Relaxed structures: AgC2N3

In AgC2N3, one Ag atom in 8 was replaced by Mo or In. All runs used one cell of 48 atoms, in which the atoms and the lattice relaxed.

Mo substituting for Ag in AgC2N3 (Pnma), 1 in 8, spin-polarized, relaxed in r2SCAN:
48
Lattice="0 7.055 0 0.1022 -3.5275 -6.4561 -15.7263 0 0.2307" pbc="T T T"
N -2.952 -0.932 -6.352
N -2.952 2.696 -6.352
C -11.457 -2.646 -6.265
C -4.119 -0.921 -6.344
C -4.119 2.685 -6.344
N -5.397 -0.899 -6.165
N -5.397 2.663 -6.165
N -12.619 -2.646 -6.123
C -9.265 -2.646 -5.674
Ag -14.455 0.882 -5.749
C -9.168 0.882 -5.648
Mo -14.513 -2.646 -5.183
N -8.344 -2.646 -4.963
N -8.288 0.882 -4.883
N -0.423 0.882 -4.781
N -0.547 4.409 -4.327
C -1.284 0.882 -3.995
Ag -6.488 0.882 -3.877
Ag -6.644 4.409 -3.811
C -1.465 4.409 -3.6
N -13.42 -1.061 -3.4
N -13.42 2.824 -3.4
C -12.14 -0.935 -3.238
N -10.976 -0.859 -3.246
N -10.976 2.622 -3.246
C -12.14 2.698 -3.238
N -4.575 0.882 -3.086
C -3.41 0.882 -3.145
N -2.129 0.882 -3.029
N -4.798 4.409 -2.882
C -3.631 4.409 -2.866
N -2.359 4.409 -2.688
C -14.273 -0.931 -2.426
Ag -9.063 -0.861 -2.433
Ag -9.063 2.624 -2.433
C -14.273 2.694 -2.426
N -15.15 -0.886 -1.664
N -15.15 2.649 -1.664
N -7.309 2.619 -1.353
N -7.309 6.2 -1.353
C -6.397 2.623 -0.625
C -6.397 6.195 -0.625
Ag -1.027 2.368 -0.514
Ag -1.027 6.45 -0.514
N -10.307 0.882 -0.1
N -10.144 4.409 -0.135
N -12.59 4.409 -0.012
C -11.423 4.409 0.015

Mo substituting for Ag in AgC2N3 (Pnma), 1 in 8, spin-polarized, relaxed in r2SCAN+rVV10:
48
Lattice="0 6.7751 0 0.0668 -3.3876 -6.2608 -15.7473 0 0.1371" pbc="T T T"
N -12.665 -2.541 -6.128
C -4.193 -0.865 -6.085
N -3.027 -0.864 -6.07
C -4.193 2.559 -6.085
N -3.027 2.558 -6.07
N -5.475 -0.857 -5.924
N -5.475 2.551 -5.924
Ag -14.48 0.847 -5.693
C -9.315 -2.541 -5.6
C -9.185 0.847 -5.543
Mo -14.559 -2.541 -5.183
N -8.399 -2.541 -4.88
N -8.308 0.847 -4.774
N -0.431 0.847 -4.61
N -0.575 4.234 -4.237
C -1.301 0.847 -3.833
Ag -6.51 0.847 -3.74
Ag -6.688 4.234 -3.728
C -1.495 4.234 -3.512
N -13.435 -0.964 -3.414
N -13.435 2.658 -3.414
C -12.152 -0.868 -3.253
N -10.986 -0.82 -3.279
N -10.986 2.514 -3.279
C -12.152 2.562 -3.253
C -3.434 0.847 -2.985
N -4.599 0.847 -2.912
N -2.151 0.847 -2.871
N -4.829 4.234 -2.798
C -3.662 4.234 -2.781
N -2.389 4.234 -2.598
Ag -9.07 -0.83 -2.45
Ag -9.07 2.524 -2.45
C -14.297 -0.874 -2.448
C -14.297 2.567 -2.448
N -15.193 -0.866 -1.705
N -15.193 2.559 -1.705
N -7.33 2.521 -1.332
N -7.33 5.948 -1.332
C -6.427 2.527 -0.595
C -6.427 5.942 -0.595
Ag -1.086 2.33 -0.501
Ag -1.086 6.139 -0.501
N -10.305 0.847 -0.238
N -12.565 4.234 -0.158
N -10.116 4.234 -0.232
C -11.398 4.234 -0.103
C -11.564 0.847 0.024
